Relaxed structures: Cs2LaBiSe4

In Cs2LaBiSe4, one Bi atom in 4 was replaced by Zn, Ge or Pb. All runs used one cell of 32 atoms, in which the atoms and the lattice relaxed.

Zn substituting for Bi in Cs2LaBiSe4 (P2/m), 1 in 4, spin-polarized, relaxed in r2SCAN:
32
Lattice="5.0158 0 8.3795 -7.5989 8.9457 0.0333 -7.5989 -8.9457 0.0333" pbc="T T T"
Cs -7.421 -4.396 0.149
Cs -7.868 0 0.086
Cs -7.421 4.396 0.149
Se -6.281 -6.869 2.618
Se -2.51 -4.466 2.591
Se -6.366 -2.095 2.636
Se -2.636 0 2.611
Se -6.366 2.095 2.636
Se -2.51 4.465 2.591
Se -6.281 6.869 2.618
Se -10.33 0 2.711
Zn -12.722 0 3.046
Bi -5.186 0 4.121
La -1.262 -2.199 4.216
La -1.262 2.199 4.216
La -8.917 -2.257 4.284
La -8.917 2.257 4.284
Bi -4.944 -4.522 4.382
Bi -4.944 4.522 4.382
Se -7.527 -4.494 5.807
Se -3.841 -2.324 5.816
Se -3.841 2.324 5.816
Se -7.527 4.494 5.807
Se -7.644 0 5.883
Se -3.756 -6.424 5.983
Se -0.388 0 6.008
Se -3.756 6.423 5.983
Cs 4.855 0 8.27
Cs -6.36 -2.301 8.4
Cs 1.198 -2.204 8.389
Cs 1.198 2.204 8.389
Cs -6.36 2.301 8.4

Zn substituting for Bi in Cs2LaBiSe4 (P2/m), 1 in 4, spin-polarized, relaxed in PBEsol (doubtful):
32
Lattice="4.9681 0 8.2364 -7.5189 8.8046 0.0281 -7.5189 -8.8046 0.0281" pbc="T T T"
Cs -7.367 -4.32 0.126
Cs -7.743 0 0.103
Cs -7.367 4.319 0.126
Se -2.488 -4.392 2.529
Se -2.582 0 2.544
Se -2.488 4.391 2.529
Se -6.215 -6.731 2.555
Se -6.278 -2.114 2.596
Se -6.278 2.114 2.596
Se -6.215 6.73 2.555
Se -10.21 0 2.657
Zn -12.594 0 3.005
Bi -5.076 0 4.107
Bi -4.929 -4.447 4.245
La -8.826 -2.231 4.211
La -1.248 -2.157 4.153
La -8.826 2.231 4.211
La -1.248 2.157 4.153
Bi -4.929 4.447 4.245
Se -7.466 -4.426 5.725
Se -3.813 -2.25 5.72
Se -3.813 2.25 5.72
Se -7.466 4.426 5.725
Se -7.538 0 5.777
Se -3.709 -6.334 5.887
Se -0.38 0 5.907
Se -3.709 6.334 5.887
Cs 4.834 0 8.128
Cs -6.287 -2.26 8.249
Cs 1.196 -2.162 8.231
Cs 1.196 2.162 8.231
Cs -6.287 2.26 8.249

Ge substituting for Bi in Cs2LaBiSe4 (P2/m), 1 in 4, spin-polarized, relaxed in r2SCAN:
{"group": "C2/m", "cell": {"a": 15.181, "b": 17.546, "c": 9.782, "beta": 121.08}, "sites": [["Bi", "2d", 0, 0.5, 0.5], ["Bi", "4h", 0, 0.2453, 0.5], ["Cs", "2a", 0, 0, 0], ["Cs", "2b", 0, 0.5, 0], ["Cs", "4g", 0, 0.2453, 0], ["Cs", "8j", 0.2489, 0.3755, 0.0003], ["Ge", "2c", 0, 0, 0.5], ["La", "8j", 0.2499, 0.1243, 0.502], ["Se", "4i", 0.2154, 0, 0.6832], ["Se", "4i", 0.2293, 0.5, 0.6935], ["Se", "8j", 0.0151, 0.1174, 0.317], ["Se", "8j", 0.0181, 0.3746, 0.3062], ["Se", "8j", 0.23, 0.2505, 0.6939]]}

Ge substituting for Bi in Cs2LaBiSe4 (P2/m), 1 in 4, spin-polarized, relaxed in PBEsol:
{"group": "C2/m", "cell": {"a": 15.017, "b": 17.33, "c": 9.629, "beta": 121.29}, "sites": [["Bi", "2d", 0, 0.5, 0.5], ["Bi", "4h", 0, 0.2457, 0.5], ["Cs", "2a", 0, 0, 0], ["Cs", "2b", 0, 0.5, 0], ["Cs", "4g", 0, 0.2448, 0], ["Cs", "8j", 0.2492, 0.3756, 0.0006], ["Ge", "2c", 0, 0, 0.5], ["La", "8j", 0.2498, 0.1243, 0.5018], ["Se", "4i", 0.2156, 0, 0.6839], ["Se", "4i", 0.2303, 0.5, 0.6953], ["Se", "8j", 0.0149, 0.1165, 0.3155], ["Se", "8j", 0.0175, 0.3743, 0.304], ["Se", "8j", 0.2311, 0.2506, 0.6958]]}

Pb substituting for Bi in Cs2LaBiSe4 (P2/m), 1 in 4, relaxed in r2SCAN:
{"group": "C2/m", "cell": {"a": 15.283, "b": 17.723, "c": 9.803, "beta": 121.2}, "sites": [["Bi", "2d", 0, 0.5, 0.5], ["Bi", "4h", 0, 0.2494, 0.5], ["Cs", "2a", 0, 0, 0], ["Cs", "2b", 0, 0.5, 0], ["Cs", "4g", 0, 0.2517, 0], ["Cs", "8j", 0.2496, 0.1248, 0.9993], ["La", "8j", 0.2492, 0.375, 0.4997], ["Pb", "2c", 0, 0, 0.5], ["Se", "4i", 0.2289, 0.5, 0.6925], ["Se", "4i", 0.2318, 0, 0.6935], ["Se", "8j", 0.0172, 0.3751, 0.3086], ["Se", "8j", 0.0183, 0.1272, 0.3074], ["Se", "8j", 0.2284, 0.2501, 0.6921]]}

Pb substituting for Bi in Cs2LaBiSe4 (P2/m), 1 in 4, relaxed in PBEsol:
{"group": "C2/m", "cell": {"a": 15.11, "b": 17.512, "c": 9.646, "beta": 121.37}, "sites": [["Bi", "2d", 0, 0.5, 0.5], ["Bi", "4h", 0, 0.2495, 0.5], ["Cs", "2a", 0, 0, 0], ["Cs", "2b", 0, 0.5, 0], ["Cs", "4g", 0, 0.2515, 0], ["Cs", "8j", 0.2493, 0.1248, 0.9988], ["La", "8j", 0.2492, 0.375, 0.4996], ["Pb", "2c", 0, 0, 0.5], ["Se", "4i", 0.2298, 0.5, 0.6942], ["Se", "4i", 0.2327, 0, 0.695], ["Se", "8j", 0.0167, 0.375, 0.3062], ["Se", "8j", 0.0181, 0.1269, 0.3053], ["Se", "8j", 0.2295, 0.2502, 0.6938]]}
